Relaxed structures: CuCNS

In CuCNS, one Cu atom in 16 was replaced by Ti, Ge or Se. All runs used one cell of 64 atoms, in which the atoms and the lattice relaxed.

CuCNS (R3m), relaxed in r2SCAN+D3(BJ)-ATM:
{"group": "R3m", "cell": {"a": 3.759, "c": 16.364}, "sites": [["C", "3a", 0, 0, 0.813], ["Cu", "3a", 0, 0, 0.999], ["N", "3a", 0, 0, 0.8841], ["S", "3a", 0, 0, 0.7116]]}

Ti substituting for Cu in CuCNS (R3m), 1 in 16, spin-polarized, relaxed in r2SCAN:
{"group": "R3m", "cell": {"a": 15.169, "c": 16.483}, "sites": [["C", "3a", 0, 0, 0.0449], ["C", "9b", 0, 0.5, 0.0642], ["C", "9b", 0.0863, 0.1726, 0.7286], ["C", "9b", 0.1749, 0.0874, 0.4003], ["C", "18c", 0.0003, 0.2501, 0.0643], ["Cu", "9b", 0.0866, 0.1732, 0.9134], ["Cu", "9b", 0.1669, 0.3339, 0.5825], ["Cu", "9b", 0.1673, 0.0836, 0.585], ["Cu", "18c", 0.083, 0.416, 0.9162], ["N", "3a", 0, 0, 0.116], ["N", "9b", 0.0884, 0.1768, 0.7991], ["N", "9b", 0.1671, 0.3342, 0.4682], ["N", "9b", 0.1693, 0.0847, 0.4708], ["N", "18c", 0.0009, 0.2508, 0.135], ["S", "3a", 0, 0, 0.9452], ["S", "9b", 0.0004, 0.5002, 0.9633], ["S", "9b", 0.0836, 0.1671, 0.628], ["S", "9b", 0.1723, 0.0861, 0.2981], ["S", "18c", 0.0839, 0.4165, 0.63], ["Ti", "3a", 0, 0, 0.2394]]}

Ti substituting for Cu in CuCNS (R3m), 1 in 16, spin-polarized, relaxed in PBEsol:
{"group": "R3m", "cell": {"a": 15.038, "c": 16.387}, "sites": [["C", "3a", 0, 0, 0.301], ["C", "9b", 0.0004, 0.5002, 0.3137], ["C", "9b", 0.0855, 0.1711, 0.979], ["C", "9b", 0.1751, 0.0875, 0.6497], ["C", "18c", 0.0002, 0.2502, 0.3135], ["Cu", "9b", 0.0851, 0.1702, 0.1641], ["Cu", "9b", 0.1666, 0.0833, 0.8347], ["Cu", "9b", 0.1668, 0.3336, 0.8323], ["Cu", "18c", 0.0826, 0.4159, 0.1656], ["N", "3a", 0, 0, 0.3733], ["N", "9b", 0.0869, 0.1738, 0.0505], ["N", "9b", 0.1667, 0.3334, 0.7185], ["N", "9b", 0.1685, 0.0843, 0.7211], ["N", "18c", 0.0008, 0.2509, 0.385], ["S", "3a", 0, 0, 0.2004], ["S", "9b", 0.0003, 0.5001, 0.212], ["S", "9b", 0.0836, 0.1671, 0.8775], ["S", "9b", 0.1732, 0.0866, 0.5466], ["S", "18c", 0.084, 0.4167, 0.8784], ["Ti", "3a", 0, 0, 0.4944]]}

Ti substituting for Cu in CuCNS (R3m), 1 in 16, spin-polarized, relaxed in r2SCAN+D3(BJ)-ATM:
{"group": "R3m", "cell": {"a": 15.05, "c": 16.473}, "sites": [["C", "3a", 0, 0, 0.2944], ["C", "9b", 0.0865, 0.1729, 0.9786], ["C", "9b", 0.1667, 0.3334, 0.6476], ["C", "9b", 0.1746, 0.0873, 0.6503], ["C", "18c", 0.0003, 0.2501, 0.3145], ["Cu", "9b", 0.0867, 0.1734, 0.1631], ["Cu", "9b", 0.167, 0.334, 0.8324], ["Cu", "9b", 0.1673, 0.0837, 0.8348], ["Cu", "18c", 0.0829, 0.416, 0.1661], ["N", "3a", 0, 0, 0.3655], ["N", "9b", 0.0887, 0.1775, 0.0491], ["N", "9b", 0.1672, 0.3344, 0.7183], ["N", "9b", 0.169, 0.0845, 0.7209], ["N", "18c", 0.0009, 0.2509, 0.3852], ["S", "3a", 0, 0, 0.1947], ["S", "9b", 0.0005, 0.5002, 0.2135], ["S", "9b", 0.0836, 0.1671, 0.878], ["S", "9b", 0.172, 0.086, 0.5482], ["S", "18c", 0.0839, 0.4165, 0.8802], ["Ti", "3a", 0, 0, 0.4887]]}

Ti substituting for Cu in CuCNS (R3m), 1 in 16, spin-polarized, relaxed in HSE06:
{"group": "R3m", "cell": {"a": 15.579, "c": 16.523}, "sites": [["C", "3a", 0, 0, 0.0448], ["C", "9b", 0.086, 0.172, 0.7283], ["C", "9b", 0.1667, 0.3333, 0.3973], ["C", "9b", 0.1725, 0.0862, 0.3998], ["C", "18c", 0.0002, 0.2498, 0.0641], ["Cu", "9b", 0.0865, 0.173, 0.9147], ["Cu", "9b", 0.167, 0.3339, 0.5839], ["Cu", "9b", 0.1673, 0.0837, 0.5862], ["Cu", "18c", 0.0834, 0.4163, 0.9177], ["N", "3a", 0, 0, 0.1151], ["N", "9b", 0.0878, 0.1757, 0.7982], ["N", "9b", 0.1671, 0.3342, 0.4672], ["N", "9b", 0.1693, 0.0846, 0.4697], ["N", "18c", 0.0006, 0.2501, 0.1341], ["S", "3a", 0, 0, 0.9451], ["S", "9b", 0.0004, 0.5002, 0.9632], ["S", "9b", 0.0836, 0.1671, 0.6278], ["S", "9b", 0.171, 0.0855, 0.2982], ["S", "18c", 0.0838, 0.4166, 0.63], ["Ti", "3a", 0, 0, 0.2398]]}

Ge substituting for Cu in CuCNS (R3m), 1 in 16, spin-polarized, relaxed in r2SCAN:
{"group": "R3m", "cell": {"a": 15.292, "c": 16.51}, "sites": [["C", "3a", 0, 0, 0.027], ["C", "9b", 0.0004, 0.5002, 0.0653], ["C", "9b", 0.0885, 0.1771, 0.728], ["C", "9b", 0.1838, 0.0919, 0.4032], ["C", "18c", 0.0845, 0.4172, 0.7324], ["Cu", "9b", 0.001, 0.5005, 0.2499], ["Cu", "9b", 0.0905, 0.181, 0.9124], ["Cu", "9b", 0.1676, 0.0838, 0.5872], ["Cu", "18c", 0.0017, 0.255, 0.2508], ["Ge", "3a", 0, 0, 0.2138], ["N", "3a", 0, 0, 0.0986], ["N", "9b", 0.0927, 0.1854, 0.7982], ["N", "9b", 0.1669, 0.3339, 0.4692], ["N", "9b", 0.1732, 0.0866, 0.4734], ["N", "18c", 0.0011, 0.2512, 0.1363], ["S", "3a", 0, 0, 0.9289], ["S", "9b", 0.0001, 0.5, 0.9646], ["S", "9b", 0.0832, 0.1664, 0.6279], ["S", "9b", 0.1909, 0.0954, 0.3036], ["S", "18c", 0.0869, 0.4168, 0.6315]]}

Ge substituting for Cu in CuCNS (R3m), 1 in 16, spin-polarized, relaxed in PBEsol:
{"group": "R3m", "cell": {"a": 15.254, "c": 16.296}, "sites": [["C", "3a", 0, 0, 0.0568], ["C", "9b", 0.0018, 0.5009, 0.0628], ["C", "9b", 0.0838, 0.1676, 0.7294], ["C", "9b", 0.1882, 0.0941, 0.3993], ["C", "18c", 0.0839, 0.4157, 0.729], ["Cu", "9b", 0.0039, 0.5019, 0.2491], ["Cu", "9b", 0.0839, 0.1679, 0.9159], ["Cu", "9b", 0.1654, 0.0827, 0.5844], ["Cu", "18c", 0.0036, 0.2602, 0.2486], ["Ge", "3a", 0, 0, 0.2466], ["N", "3a", 0, 0, 0.1301], ["N", "9b", 0.0033, 0.5016, 0.1346], ["N", "9b", 0.0845, 0.1691, 0.8013], ["N", "9b", 0.1724, 0.0862, 0.4702], ["N", "18c", 0.0012, 0.2537, 0.1342], ["S", "3a", 0, 0, 0.9562], ["S", "9b", 0.0826, 0.1653, 0.6272], ["S", "9b", 0.1673, 0.3346, 0.2938], ["S", "9b", 0.2039, 0.102, 0.299], ["S", "18c", 0.0892, 0.4177, 0.6269]]}

Ge substituting for Cu in CuCNS (R3m), 1 in 16, spin-polarized, relaxed in r2SCAN+D3(BJ)-ATM:
{"group": "R3m", "cell": {"a": 15.114, "c": 16.539}, "sites": [["C", "3a", 0, 0, 0.0171], ["C", "9b", 0.0902, 0.1804, 0.7276], ["C", "9b", 0.1668, 0.3336, 0.3996], ["C", "9b", 0.1808, 0.0904, 0.4043], ["C", "18c", 0.0001, 0.2487, 0.0669], ["Cu", "9b", 0.0924, 0.1849, 0.911], ["Cu", "9b", 0.1668, 0.3336, 0.5835], ["Cu", "9b", 0.1686, 0.0843, 0.5878], ["Cu", "18c", 0.0005, 0.2521, 0.2514], ["Ge", "3a", 0, 0, 0.2034], ["N", "3a", 0, 0, 0.0885], ["N", "9b", 0.0956, 0.1912, 0.7975], ["N", "9b", 0.1678, 0.3355, 0.47], ["N", "9b", 0.1729, 0.0865, 0.4745], ["N", "18c", 0.0013, 0.2499, 0.1374], ["S", "3a", 0, 0, 0.9195], ["S", "9b", 0.0007, 0.5004, 0.9659], ["S", "9b", 0.0834, 0.1668, 0.628], ["S", "9b", 0.1827, 0.0914, 0.3047], ["S", "18c", 0.0857, 0.4164, 0.6329]]}

Ge substituting for Cu in CuCNS (R3m), 1 in 16, spin-polarized, relaxed in HSE06:
{"group": "R3m", "cell": {"a": 15.82, "c": 16.424}, "sites": [["C", "3a", 0, 0, 0.304], ["C", "9b", 0.0015, 0.5008, 0.3128], ["C", "9b", 0.0839, 0.1678, 0.9792], ["C", "9b", 0.1874, 0.0937, 0.6493], ["C", "18c", 0.084, 0.4156, 0.9792], ["Cu", "9b", 0.0036, 0.5018, 0.5006], ["Cu", "9b", 0.0854, 0.1707, 0.1669], ["Cu", "9b", 0.1646, 0.0823, 0.8356], ["Cu", "18c", 0.0039, 0.2596, 0.5002], ["Ge", "3a", 0, 0, 0.4921], ["N", "3a", 0, 0, 0.3756], ["N", "9b", 0.0029, 0.5015, 0.3832], ["N", "9b", 0.0847, 0.1694, 0.0495], ["N", "9b", 0.1727, 0.0864, 0.7188], ["N", "18c", 0.001, 0.2534, 0.3829], ["S", "3a", 0, 0, 0.2045], ["S", "9b", 0.0827, 0.1655, 0.8779], ["S", "9b", 0.1673, 0.3346, 0.5447], ["S", "9b", 0.2044, 0.1022, 0.55], ["S", "18c", 0.089, 0.4174, 0.878]]}

Se substituting for Cu in CuCNS (R3m), 1 in 16, spin-polarized, relaxed in r2SCAN:
{"group": "R3m", "cell": {"a": 15.135, "c": 16.602}, "sites": [["C", "3a", 0, 0, 0.2581], ["C", "9b", 0.0016, 0.5008, 0.3173], ["C", "9b", 0.0916, 0.1833, 0.9766], ["C", "9b", 0.1858, 0.0929, 0.6568], ["C", "18c", 0.0003, 0.2485, 0.3177], ["Cu", "9b", 0.0934, 0.1868, 0.1594], ["Cu", "9b", 0.168, 0.336, 0.8343], ["Cu", "9b", 0.171, 0.0855, 0.8399], ["Cu", "18c", 0.0874, 0.4182, 0.1689], ["N", "3a", 0, 0, 0.3284], ["N", "9b", 0.0983, 0.1966, 0.0459], ["N", "9b", 0.1677, 0.3353, 0.7208], ["N", "9b", 0.183, 0.0915, 0.727], ["N", "18c", 0.0004, 0.2491, 0.3879], ["S", "3a", 0, 0, 0.1603], ["S", "9b", 0.0035, 0.5018, 0.2173], ["S", "9b", 0.0835, 0.1671, 0.8775], ["S", "9b", 0.1728, 0.0864, 0.5579], ["S", "18c", 0.0841, 0.4163, 0.8838], ["Se", "3a", 0, 0, 0.4341]]}

Se substituting for Cu in CuCNS (R3m), 1 in 16, spin-polarized, relaxed in PBEsol:
{"group": "R3m", "cell": {"a": 15.008, "c": 16.514}, "sites": [["C", "3a", 0, 0, 0.2635], ["C", "9b", 0.0019, 0.5009, 0.3168], ["C", "9b", 0.0908, 0.1816, 0.9767], ["C", "9b", 0.1871, 0.0935, 0.6561], ["C", "18c", 0.0001, 0.2483, 0.3172], ["Cu", "9b", 0.0917, 0.1834, 0.1599], ["Cu", "9b", 0.1678, 0.3355, 0.8341], ["Cu", "9b", 0.1708, 0.0854, 0.8394], ["Cu", "18c", 0.0863, 0.4173, 0.1685], ["N", "3a", 0, 0, 0.3347], ["N", "9b", 0.0966, 0.1933, 0.047], ["N", "9b", 0.1674, 0.3348, 0.7211], ["N", "9b", 0.1825, 0.0913, 0.7271], ["N", "18c", 0.0002, 0.2488, 0.3882], ["S", "3a", 0, 0, 0.1648], ["S", "9b", 0.0036, 0.5018, 0.216], ["S", "9b", 0.0835, 0.167, 0.8767], ["S", "9b", 0.1739, 0.0869, 0.5563], ["S", "18c", 0.0842, 0.4164, 0.8825], ["Se", "3a", 0, 0, 0.4408]]}

Se substituting for Cu in CuCNS (R3m), 1 in 16, spin-polarized, relaxed in r2SCAN+D3(BJ)-ATM:
{"group": "R3m", "cell": {"a": 14.989, "c": 16.599}, "sites": [["C", "3a", 0, 0, 0.007], ["C", "9b", 0.0014, 0.5007, 0.0675], ["C", "9b", 0.092, 0.184, 0.7264], ["C", "9b", 0.1848, 0.0924, 0.4069], ["C", "18c", 0.0005, 0.2485, 0.068], ["Cu", "9b", 0.0935, 0.1869, 0.9088], ["Cu", "9b", 0.1683, 0.3366, 0.5841], ["Cu", "9b", 0.1715, 0.0857, 0.5898], ["Cu", "18c", 0.0887, 0.4188, 0.9188], ["N", "3a", 0, 0, 0.0773], ["N", "9b", 0.099, 0.198, 0.7956], ["N", "9b", 0.168, 0.336, 0.471], ["N", "9b", 0.1834, 0.0917, 0.4771], ["N", "18c", 0.0004, 0.2488, 0.1382], ["S", "3a", 0, 0, 0.909], ["S", "9b", 0.004, 0.502, 0.9676], ["S", "9b", 0.0836, 0.1672, 0.6274], ["S", "9b", 0.1691, 0.0846, 0.3082], ["S", "18c", 0.0836, 0.4163, 0.6342], ["Se", "3a", 0, 0, 0.1829]]}

Se substituting for Cu in CuCNS (R3m), 1 in 16, spin-polarized, relaxed in HSE06:
{"group": "R3m", "cell": {"a": 15.682, "c": 16.59}, "sites": [["C", "3a", 0, 0, 0.0163], ["C", "9b", 0.0005, 0.5002, 0.0663], ["C", "9b", 0.0891, 0.1782, 0.7277], ["C", "9b", 0.1824, 0.0912, 0.4042], ["C", "18c", 0.0002, 0.2493, 0.0667], ["Cu", "9b", 0.0003, 0.5001, 0.2521], ["Cu", "9b", 0.0948, 0.1896, 0.9128], ["Cu", "9b", 0.1691, 0.0846, 0.5892], ["Cu", "18c", 0.0007, 0.2507, 0.2533], ["N", "3a", 0, 0, 0.0867], ["N", "9b", 0.0939, 0.1877, 0.797], ["N", "9b", 0.1671, 0.3343, 0.4694], ["N", "9b", 0.1763, 0.0881, 0.4738], ["N", "18c", 0.0014, 0.2505, 0.1364], ["S", "3a", 0, 0, 0.9194], ["S", "9b", 0.0006, 0.5003, 0.966], ["S", "9b", 0.0832, 0.1665, 0.6281], ["S", "9b", 0.1836, 0.0918, 0.3046], ["S", "18c", 0.0853, 0.4158, 0.6327], ["Se", "3a", 0, 0, 0.1925]]}
